Relaxed structures: Ta4WC5

The outermost plane of Ta on both faces of a (100) film of Ta4WC5 was replaced by V, Nb or Hf. The film has 30 atoms in its cell. They relaxed, at the in-plane lattice that an earlier step gave it.

A (100) film of Ta4WC5, about 14 Å thick ({211} on the underlying cubic axes), relaxed in PBEsol:
30
Lattice="7.6554 0 0 0 3.1247 0 0 0 25.6812" pbc="T T F"
C 3.821 0 6.689
Ta 0.033 0 6.757
C 1.265 1.562 7.366
Ta 4.964 1.562 7.421
W 2.528 0 8.222
C 6.386 0 8.311
C 3.82 1.562 9.191
Ta 7.654 1.562 9.315
C 1.301 0 10.131
Ta 5.15 0 10.123
Ta 2.538 1.562 11.007
C 6.358 1.562 11.061
C 3.846 0 11.93
Ta 7.632 0 11.954
C 1.282 1.562 12.841
W 5.11 1.562 12.841
Ta 2.588 0 13.727
C 6.374 0 13.751
C 3.862 1.562 14.62
Ta 0.026 1.562 14.675
C 1.263 0 15.551
Ta 5.07 0 15.558
Ta 2.566 1.562 16.366
C 6.399 1.562 16.49
C 3.834 0 17.37
W 0.036 0 17.459
C 1.3 1.562 18.315
Ta 5.255 1.562 18.26
Ta 2.532 0 18.925
C 6.399 0 18.992

A (100) film of Ta4WC5, about 14 Å thick ({211} on the underlying cubic axes), with V for the outermost Ta, spin-polarized, relaxed in PBEsol:
30
Lattice="7.6554 0 0 0 3.1247 0 0 0 25.3031" pbc="T T F"
C 3.836 0 6.516
V 0.118 0 6.758
C 1.236 1.562 7.194
Ta 4.974 1.562 7.271
W 2.52 0 8.02
C 6.397 0 8.106
C 3.828 1.562 9.002
Ta 7.643 1.562 9.117
C 1.299 0 9.95
Ta 5.156 0 9.954
Ta 2.549 1.562 10.789
C 6.361 1.562 10.879
C 3.834 0 11.742
Ta 7.631 0 11.766
C 1.282 1.562 12.652
W 5.11 1.562 12.652
Ta 2.589 0 13.537
C 6.386 0 13.561
C 3.858 1.562 14.424
Ta 0.016 1.562 14.514
Ta 5.063 0 15.349
C 1.265 0 15.353
Ta 2.577 1.562 16.186
C 6.391 1.562 16.301
C 3.823 0 17.197
W 0.044 0 17.283
Ta 5.246 1.562 18.032
C 1.328 1.562 18.109
V 2.446 0 18.545
C 6.383 0 18.787

A (100) film of Ta4WC5, about 14 Å thick ({211} on the underlying cubic axes), with Nb for the outermost Ta, relaxed in PBEsol:
30
Lattice="7.6554 0 0 0 3.1247 0 0 0 25.3031" pbc="T T F"
C 3.826 0 6.501
Nb 0.047 0 6.558
C 1.275 1.562 7.176
Ta 4.963 1.562 7.248
W 2.523 0 8.03
C 6.379 0 8.117
C 3.815 1.562 9.006
Ta 7.652 1.562 9.099
C 1.299 0 9.939
Ta 5.153 0 9.938
Ta 2.538 1.562 10.827
C 6.364 1.562 10.866
C 3.846 0 11.741
Ta 7.629 0 11.767
C 1.282 1.562 12.652
W 5.11 1.562 12.652
Ta 2.591 0 13.537
C 6.373 0 13.562
C 3.855 1.562 14.437
Ta 0.026 1.562 14.476
C 1.265 0 15.364
Ta 5.067 0 15.366
Ta 2.567 1.562 16.204
C 6.405 1.562 16.297
C 3.841 0 17.186
W 0.042 0 17.273
C 1.289 1.562 18.127
Ta 5.257 1.562 18.055
Nb 2.517 0 18.745
C 6.394 0 18.803

A (100) film of Ta4WC5, about 14 Å thick ({211} on the underlying cubic axes), with Hf for the outermost Ta, relaxed in PBEsol:
30
Lattice="7.6554 0 0 0 3.1247 0 0 0 25.3031" pbc="T T F"
Hf 0.058 0 6.434
C 3.823 0 6.514
C 1.292 1.562 7.217
Ta 4.982 1.562 7.263
W 2.552 0 8.042
C 6.389 0 8.112
C 3.837 1.562 9.021
Ta 7.642 1.562 9.108
C 1.307 0 9.934
Ta 5.151 0 9.953
Ta 2.544 1.562 10.818
C 6.362 1.562 10.876
C 3.838 0 11.75
Ta 7.636 0 11.755
C 1.282 1.562 12.652
W 5.11 1.562 12.652
Ta 2.584 0 13.548
C 6.382 0 13.553
C 3.858 1.562 14.427
Ta 0.02 1.562 14.485
C 1.258 0 15.369
Ta 5.069 0 15.35
Ta 2.577 1.562 16.195
C 6.383 1.562 16.283
C 3.83 0 17.191
W 0.012 0 17.261
Ta 5.238 1.562 18.04
C 1.272 1.562 18.086
C 6.396 0 18.789
Hf 2.506 0 18.869
